Sb2MnO5 (Cmc21)

The starting structure is that of Bi2TiO5 (Cmc21), with Ti replaced by Mn, and Bi replaced by Sb.

Method
VASP relaxed the atoms and the lattice in PBE+U, with PBE PAW potentials (O, Mn_pv, Sb), a 520 eV cutoff, Gaussian smearing of 0.05 eV, U = 3.9 eV on Mn d and 4×4×4 k-points along the computed cell's own vectors. r2SCAN was run once at that geometry, with no U, from the same starting spins. The spins are collinear and spin–orbit coupling is left out, so no moment has an orbital part. An atom's moment is the part within a sphere round it, so the atoms' moments needn't add up to the cell's. In a test, such moments on V to Ni lay typically 0.2 to 0.4 μB from measured ordered moments. In a test, a search of spin orders like the one below ended with antiparallel spins for three in four known antiferromagnets, and with parallel ones for seven in eight ferromagnets.

Computing times, on virtual CPUs of a shared Intel Xeon server
Method | k-points | Work | Runs | Total CPU time
PBE+U (VASP) | 4×4×4 | 1 cell of 16 atoms, relaxed | 8 | 81 min
r2SCAN (VASP) | 4×4×4 | 1 cell of 16 atoms, fixed geometry | 1 | 38 min
A total includes any relaxation, mostly from another method's geometry, and further runs for band edges, spin states, other properties or references, whose cells and meshes can differ.

A machine-learned potential finds that the relaxed structure, once disturbed, distorts and gains about 140 meV per atom or more. The atoms moved far, or the cell changed much in shape, as it relaxed. So its bonds may not be those of the starting structure. In a metal, r2SCAN tends to overstate moments. The PBE+U formation energy is against the pure elements, each relaxed by the same method but with no U on Mn. It includes the fitted corrections of Wang et al. (2021) that the Materials Project uses: −0.687 eV for each O and −1.668 eV for each Mn. In a test on known compounds, such values lay typically 0.05 eV per atom from measured enthalpies, and over 0.18 in one case of ten. It doesn't show whether the crystal is stable against other compounds.

Structure
The crystal is orthorhombic (Cmc21). Its 16-atom cell in JSON:
{"lattice_angstrom": [[6.9845, -2.8874, 0.0], [6.9845, 2.8874, 0.0], [0.0, 0.0, 5.4385]], "species": ["O", "O", "O", "O", "O", "O", "O", "O", "O", "O", "Mn", "Mn", "Sb", "Sb", "Sb", "Sb"], "fractional": [[0.4732, 0.7245, 0.889], [0.7245, 0.4732, 0.389], [0.8357, 0.6573, 0.0591], [0.6573, 0.8357, 0.5591], [0.1643, 0.3427, 0.5591], [0.3427, 0.1643, 0.0591], [0.2755, 0.5268, 0.889], [0.5268, 0.2755, 0.389], [0.8256, 0.1744, 0.8254], [0.1744, 0.8256, 0.3254], [0.1709, 0.8291, 0.7111], [0.8291, 0.1709, 0.2111], [0.8258, 0.4902, 0.7292], [0.4902, 0.8258, 0.2292], [0.5098, 0.1742, 0.7292], [0.1742, 0.5098, 0.2292]]}

Spin moments in μB, in the same order of atoms:
PBE+U: 0.00 0.00 0.01 −0.01 −0.01 0.01 0.00 0.00 0.00 0.00 4.55 −4.55 0.00 0.00 0.00 0.00
r2SCAN: 0.02 −0.02 0.02 −0.02 −0.02 0.02 0.02 −0.02 0.01 −0.01 4.41 −4.41 −0.01 0.01 −0.01 0.01

Results
Property | Method and value
Net spin moment of the 16-atom cell | PBE+U gives 0.00 μB, r2SCAN gives 0.00 μB
Formation energy | PBE+U gives −1.687 eV/atom
Volume | PBE+U gives 13.71 Å³ per atom

In PBE+U the state given has antiparallel spins that cancel, and no gap or one of under 0.1 eV. Its spins started with sizes of 5 μB on Mn. The crystal was first relaxed from a start with parallel spins, and one other pattern of signs was then tried at that geometry. That lay 25 meV per atom of Mn below the first state, so it was relaxed in its turn and is the one given. The first had parallel spins, with a net moment of 9.73 μB for this cell. An order that wasn't tried may lie lower. The relaxation kept the symmetry of the atoms and their starting spins. Any distortions of under 0.02 Å were then averaged out.